Crystal record: SrLuAuS3 (Cmcm)

SrLuAuS3 was built from SrYCuS3 (Cmcm) by replacing Cu by Au, then replacing Y by Lu.

Method
We optimised the atoms and lattice with plane-wave HSE06 in our DFT code, keeping the symmetry. We then ran the hybrid DD-r2SCANH+SOC (our DFT code) on the result. For comparison we relaxed it with r2SCAN (our DFT code) and r2SCAN+SOC (our DFT code).

Computing times, on virtual CPUs of a shared AMD EPYC server
Method | k-points | One run
HSE06 (our DFT code) | 4×4×2 | 51 s on 2 CPUs
r2SCAN (our DFT code) | 7×7×3 | 72 s on 1 CPU
MS1 (VASP) | 7×7×3 | not given
r2SCAN+SOC (our DFT code) | 7×7×3 | 69 s on 4 CPUs
DD-r2SCANH+SOC (our DFT code) | 4×4×2 | 2.8 min on 8 CPUs
One run is the wall time to compute the 12-atom cell from scratch, at fixed geometry with those k-points, plus any analysis of its bands, orbitals and charges, which differs between methods. One run of DD-r2SCANH+SOC (our DFT code) leaves out the run for its permittivity. Semilocal runs correct the energies, forces and stresses of HSE06 (our DFT code) for a coarse k-mesh, and a single run's time leaves them out.

The formation energy's elemental references include the S8 molecule. DD-r2SCANH is a dielectric-dependent global hybrid on r2SCAN, whose share of exact exchange is 1/ε∞. By the cell's electronic permittivity in r2SCAN, 1/ε∞ is 15.5%. The HSE06 k-mesh is coarse, which can put its gap about 0.05 eV off.

Properties
Property | HSE06 | r2SCAN | r2SCAN+SOC | DD-r2SCANH+SOC
Band gap (eV) | 2.62 | 2.11 | 2.04 | 2.95
Formation energy (eV/atom) | −1.673 | −1.755 | −1.752 | n/a
Volume per atom (Å³) | 22.38 | 22.29 | 22.21 | n/a
Harmonic-mean hole mass (m_e) | n/a | 0.67 | n/a | n/a
Highest TO phonon at Γ (cm⁻¹) | 314 | 317 | n/a | n/a

In HSE06 the gap is direct.

Stability
At 0 K, HSE06 finds a vibration that is very soft or unstable.

Structure
data_SrLuAuS3
_symmetry_space_group_name_H-M 'Cmcm'
_symmetry_Int_Tables_number 63
_cell_length_a 3.977
_cell_length_b 13.218
_cell_length_c 10.218
_cell_angle_alpha 90
_cell_angle_beta 90
_cell_angle_gamma 90
loop_
_atom_site_label
_atom_site_fract_x
_atom_site_fract_y
_atom_site_fract_z
S1 0 0.085 0.25
S2 0 0.362 0.0495
Au1 0 0.4628 0.25
Sr1 0 0.2494 0.75
Lu1 0 0 0